Crystal record: La7Fe4Ni12 (I-42m)

The starting structure is that of La7Ni16 (I-42m), with the Ni on one of its sites replaced by Fe.

Method
VASP relaxed the atoms and the lattice in PBE, with PBE PAW potentials (Fe_pv, Ni_pv, La), a 520 eV cutoff, Gaussian smearing of 0.1 eV and 5×5×5 k-points along the computed cell's own vectors. The spins are collinear and spin–orbit coupling is left out, so no moment has an orbital part. An atom's moment is the part within a sphere round it, so the atoms' moments needn't add up to the cell's. In a test, such moments on V to Ni lay typically 0.2 to 0.4 μB from measured ordered moments. In a test, a search of spin orders like the one below ended with antiparallel spins for three in four known antiferromagnets, and with parallel ones for seven in eight ferromagnets.

Computing times, on virtual CPUs of a shared server
Method | k-points | Work | Runs | Total CPU time
PBE (VASP) | 5×5×5 | 1 cell of 23 atoms, relaxed | 5 | 19 h
A total includes any relaxation, mostly from another method's geometry, and further runs for band edges, spin states, other properties or references, whose cells and meshes can differ.

The PBE formation energy is against the pure elements, each relaxed by the same method, and has no fitted corrections. In a test on known compounds, such values lay typically 0.05 eV per atom from measured enthalpies, and over 0.18 in one case of ten. It doesn't show whether the crystal is stable against other compounds.

Structure
The crystal is tetragonal (I-42m). Its 23-atom cell in JSON:
{"lattice_angstrom": [[-3.6653, 3.6653, 7.379], [3.6653, -3.6653, 7.379], [3.6653, 3.6653, -7.379]], "species": ["Fe", "Fe", "Fe", "Fe", "Ni", "Ni", "Ni", "Ni", "Ni", "Ni", "Ni", "Ni", "Ni", "Ni", "Ni", "Ni", "La", "La", "La", "La", "La", "La", "La"], "fractional": [[0.426, 0.426, 0.2241], [0.2018, 0.2018, 0.7759], [0.574, 0.7982, 0.0], [0.7982, 0.574, 0.0], [0.2015, 0.6795, 0.7468], [0.4547, 0.9327, 0.2532], [0.0673, 0.3205, 0.522], [0.9458, 0.9458, 0.2904], [0.3205, 0.0673, 0.522], [0.3445, 0.0542, 0.0], [0.6555, 0.6555, 0.7096], [0.5453, 0.7985, 0.478], [0.7985, 0.5453, 0.478], [0.6795, 0.2015, 0.7468], [0.0542, 0.3445, 0.0], [0.9327, 0.4547, 0.2532], [0.7043, 0.096, 0.0], [0.096, 0.7043, 0.0], [0.904, 0.904, 0.6083], [0.25, 0.75, 0.5], [0.5, 0.5, 0.0], [0.2957, 0.2957, 0.3917], [0.75, 0.25, 0.5]]}

Spin moments in μB, in the same order of atoms:
PBE: 2.27 2.27 2.27 2.27 0.08 0.08 0.08 0.25 0.08 0.25 0.25 0.08 0.08 0.08 0.25 0.08 −0.09 −0.09 −0.09 −0.11 −0.12 −0.09 −0.11

Results
Property | Method and value
Net spin moment of the 23-atom cell | PBE gives 9.21 μB
Formation energy | PBE gives −0.221 eV/atom
Volume | PBE gives 17.24 Å³ per atom

In PBE the state given has parallel spins, and no gap or one of under 0.1 eV. Its spins started with sizes of 3 μB on Fe and 1.5 μB on Ni. The crystal was first relaxed from a start with parallel spins, and two other patterns of signs were then tried at that geometry. The first state is the one given. The nearest other had antiparallel spins that cancel, and lay 25 meV per atom of Fe above it. An order that wasn't tried may lie lower. The relaxation kept the symmetry of the atoms and their starting spins. Any distortions of under 0.02 Å were then averaged out.